ScHfW4 (F-43m)

This crystal was derived from ScZrW4 (F-43m) by replacing Zr by Hf.

How was it computed?
Our DFT code relaxed the cell in r2SCAN, with our DFT code's soft PAW datasets, plane waves to 500 eV, Gaussian smearing of 0.1 eV. A copy was also relaxed with PBEsol (our DFT code).

Computing times, on virtual CPUs of a shared AMD EPYC server
Method | k-points | One run
r2SCAN (our DFT code) | 8×8×8 | 48 s on 1 CPU
PBEsol (our DFT code) | 8×8×8 | 20 s on 1 CPU
SCAN (VASP) | 8×8×8 | not given
mBEEF (VASP) | 8×8×8 | not given
HSE06 (our DFT code) | 7×7×7 | 58 s on 6 CPUs
HISS (our DFT code) | 7×7×7 | 55 s on 6 CPUs
One run is the wall time to compute the 6-atom cell from scratch, at fixed geometry with those k-points, plus any analysis of its bands, orbitals and charges, which differs between methods.

The plasma energy is the unscreened one, from the bands' slopes on the Fermi surface, which was sampled on a fine grid of its own, and not on the k-mesh. It is not the plasmon's energy, which is shifted by transitions between bands. Among metals that have been measured, Drude fits to optical data mostly come within 10% of such values for simple and noble metals. They are up to about 40% lower for transition metals and their compounds, and lower still for strongly correlated ones. Spin-orbit coupling can matter with Hf and W: in tests on metals with 5d elements, it lowered the plasma energy by 5% typically and 17% at most. The resistivity is only the part that phonons cause in a perfect, ordered crystal, by the Boltzmann equation with harmonic phonons and no thermal expansion. In tests, half of 74 compounds measured 1.1 to 2 times r2SCAN's value, or 1.2 to 2.1 times PBEsol's, in part from their defects. A quarter measured more, carbides often several times as much, and a few about a third less than was computed. Spin-orbit coupling is left out, and can matter with Hf or W: in tests with Ta, W, Re, Ir and Pt, leaving it out put the resistivity 4 to 36% low.

What does the calculation predict?
Formation energy (eV/atom): r2SCAN gives −0.046, PBEsol gives −0.052
Volume per atom (Å³): r2SCAN gives 18.23, PBEsol gives 17.90
Resistivity from phonons at 300 K (mean over directions), in μΩ cm: r2SCAN gives 18.2, PBEsol gives 17.2
Drude plasma energy (mean over directions), in eV: r2SCAN gives 4.03, PBEsol gives 4.20

It has no band gap in r2SCAN, and the states at the Fermi level are mainly W d and Hf d. It has none in HSE06 or HISS either.

What is known of its stability?
At 0 K, r2SCAN finds no imaginary vibration in a supercell of 48 atoms.

Where are the atoms?
{"space_group": "F-43m (No. 216)", "abc_angstrom": [7.592, 7.592, 7.592], "angles": [90, 90, 90], "sites": [["Sc", "4a", 0, 0, 0], ["Hf", "4c", 0.25, 0.25, 0.25], ["W", "16e", 0.1253, 0.1253, 0.6253]]}